Relaxed structures: SnSi7C8

In SnSi7C8, every Sn atom was replaced by Ge, Zr or Hf. Each began in the structure of SnSi7C8, and the atoms and the lattice relaxed within its symmetry.

GeSi7C8 (Pm), relaxed in PBE (GPAW):
{"group": "Pm", "cell": {"a": 5.405, "b": 3.121, "c": 10.217, "beta": 90.01}, "sites": [["C", "1a", 0.3336, 0, 0.2502], ["C", "1a", 0.6668, 0, 0.75], ["C", "1a", 0.9896, 0, 0.4942], ["C", "1a", 0.9993, 0, 0.001], ["C", "1b", 0.1663, 0.5, 0.7574], ["C", "1b", 0.5007, 0.5, 0.0001], ["C", "1b", 0.5102, 0.5, 0.4972], ["C", "1b", 0.8333, 0.5, 0.2485], ["Ge", "1b", 0.1659, 0.5, 0.562], ["Si", "1a", 0.3336, 0, 0.0624], ["Si", "1a", 0.6674, 0, 0.5614], ["Si", "1a", 0.9986, 0, 0.3096], ["Si", "1a", 0.9988, 0, 0.8151], ["Si", "1b", 0.5011, 0.5, 0.8134], ["Si", "1b", 0.5017, 0.5, 0.3111], ["Si", "1b", 0.8332, 0.5, 0.0624]]}

ZrSi7C8 (Pm), relaxed in PBE (GPAW):
{"group": "Pm", "cell": {"a": 5.468, "b": 3.153, "c": 10.442, "beta": 90.12}, "sites": [["C", "1a", 0.3354, 0, 0.2483], ["C", "1a", 0.6669, 0, 0.75], ["C", "1a", 0.975, 0, 0.4818], ["C", "1a", 0.9974, 0, 0.0053], ["C", "1b", 0.1644, 0.5, 0.7738], ["C", "1b", 0.5037, 0.5, 0.001], ["C", "1b", 0.5233, 0.5, 0.4904], ["C", "1b", 0.8335, 0.5, 0.2438], ["Si", "1a", 0.3349, 0, 0.0622], ["Si", "1a", 0.6668, 0, 0.5583], ["Si", "1a", 0.9975, 0, 0.3032], ["Si", "1a", 0.9977, 0, 0.8232], ["Si", "1b", 0.5014, 0.5, 0.8167], ["Si", "1b", 0.5054, 0.5, 0.3079], ["Si", "1b", 0.8331, 0.5, 0.0632], ["Zr", "1b", 0.1637, 0.5, 0.5669]]}

HfSi7C8 (Pm), relaxed in PBE (GPAW):
{"group": "Pm", "cell": {"a": 5.469, "b": 3.154, "c": 10.428, "beta": 90.08}, "sites": [["C", "1a", 0.3351, 0, 0.2484], ["C", "1a", 0.6671, 0, 0.7501], ["C", "1a", 0.9757, 0, 0.4826], ["C", "1a", 0.9975, 0, 0.005], ["C", "1b", 0.1647, 0.5, 0.7727], ["C", "1b", 0.5035, 0.5, 0.001], ["C", "1b", 0.5223, 0.5, 0.4908], ["C", "1b", 0.8333, 0.5, 0.2441], ["Hf", "1b", 0.1642, 0.5, 0.5665], ["Si", "1a", 0.3347, 0, 0.0623], ["Si", "1a", 0.6671, 0, 0.5584], ["Si", "1a", 0.9972, 0, 0.3037], ["Si", "1a", 0.9978, 0, 0.8227], ["Si", "1b", 0.5016, 0.5, 0.8166], ["Si", "1b", 0.5051, 0.5, 0.3081], ["Si", "1b", 0.833, 0.5, 0.0631]]}

GeSi7C8 (Pm), held on the lattice of SnSi7C8, relaxed in r2SCAN (VASP):
{"group": "Pm", "cell": {"a": 5.446, "b": 3.135, "c": 10.293, "beta": 90.0}, "sites": [["C", "1a", 0.3331, 0, 0.7498], ["C", "1a", 0.6672, 0, 0.25], ["C", "1a", 0.9901, 0, 0.5055], ["C", "1a", 0.9993, 0, 0.9991], ["C", "1b", 0.1668, 0.5, 0.243], ["C", "1b", 0.5007, 0.5, 0.9999], ["C", "1b", 0.5097, 0.5, 0.5027], ["C", "1b", 0.8329, 0.5, 0.7514], ["Ge", "1b", 0.1659, 0.5, 0.4382], ["Si", "1a", 0.3334, 0, 0.9376], ["Si", "1a", 0.6677, 0, 0.4387], ["Si", "1a", 0.9984, 0, 0.6901], ["Si", "1a", 0.9992, 0, 0.185], ["Si", "1b", 0.5011, 0.5, 0.1867], ["Si", "1b", 0.5014, 0.5, 0.6888], ["Si", "1b", 0.833, 0.5, 0.9375]]}

GeSi7C8 (Pm), held on the lattice of SnSi7C8, relaxed in PBE (GPAW):
{"group": "Pm", "cell": {"a": 5.475, "b": 3.16, "c": 10.362, "beta": 90.1}, "sites": [["C", "1a", 0.3335, 0, 0.7498], ["C", "1a", 0.667, 0, 0.25], ["C", "1a", 0.9896, 0, 0.5058], ["C", "1a", 0.9993, 0, 0.999], ["C", "1b", 0.1665, 0.5, 0.2426], ["C", "1b", 0.5008, 0.5, 0.9999], ["C", "1b", 0.5102, 0.5, 0.5028], ["C", "1b", 0.8333, 0.5, 0.7515], ["Ge", "1b", 0.1657, 0.5, 0.4381], ["Si", "1a", 0.3335, 0, 0.9376], ["Si", "1a", 0.6675, 0, 0.4388], ["Si", "1a", 0.9985, 0, 0.6903], ["Si", "1a", 0.9989, 0, 0.1849], ["Si", "1b", 0.501, 0.5, 0.1866], ["Si", "1b", 0.5016, 0.5, 0.6889], ["Si", "1b", 0.8331, 0.5, 0.9375]]}
